Crystal record: YBaCuMnO5 (P4mm)

YBaCuMnO5 was derived from YBaCuFeO5 (P4mm) by replacing Fe by Mn.

How was it computed?
VASP relaxed the cell in PBEsol, with PBE PAW potentials (O, Mn_pv, Cu, Y_sv, Ba_sv), a 520 eV cutoff, Gaussian smearing of 0.1 eV. A copy was also relaxed with the machine-learned potential CHGNet 0.3.0.

Computing times, on virtual CPUs of a shared server
Method | k-points | One run
PBEsol (VASP) | 8×8×4 | not given
r2SCAN (GPAW) | 8×8×4 | 10 min on 8 CPUs
CHGNet 0.3.0 | n/a | under 1 s on 1 CPU
One run is the wall time to compute the 9-atom cell from scratch, at fixed geometry with those k-points, plus any analysis of its bands, orbitals and charges, which differs between methods.

PBEsol often misses the gap of magnetic compounds like this one. The formation energy's elemental references include antiferromagnetic fcc Mn. The density of states is a broadened average over interpolated bands, and can be 20% or more from the value at the Fermi level itself. The spins were started parallel, and another order may lie lower.

Where are the atoms?
The crystal is tetragonal (P4mm). Its primitive cell in POSCAR format:
YBaCuMnO5
1.0
3.8569 0 0
0 3.8569 0
0 0 7.4958
O Mn Cu Y Ba
5 1 1 1 1
Direct
0.5 0 0.6516
0 0.5 0.6516
0.5 0 0.2762
0 0.5 0.2762
0 0 0.9422
0 0 0.6979
0 0 0.2528
0.5 0.5 0.4561
0.5 0.5 0.9834

What does the calculation predict?
Property | Method and value
Formation energy (eV/atom) | PBEsol gives −2.317
Spin moment per atom (μB) | PBEsol gives 0.41
Volume per atom (Å³) | PBEsol gives 12.39, CHGNet 0.3.0 gives 13.31
Bulk modulus (GPa) | CHGNet 0.3.0 gives 103
Density of states at E_F (states/eV per atom) | PBEsol gives 0.23

It has no band gap in PBEsol, and the states at the Fermi level are mainly Mn d and O p.

What is known of its stability?
At 0 K, CHGNet 0.3.0 finds it unstable, with imaginary vibration in a supercell of 36 atoms (down to 204i cm⁻¹).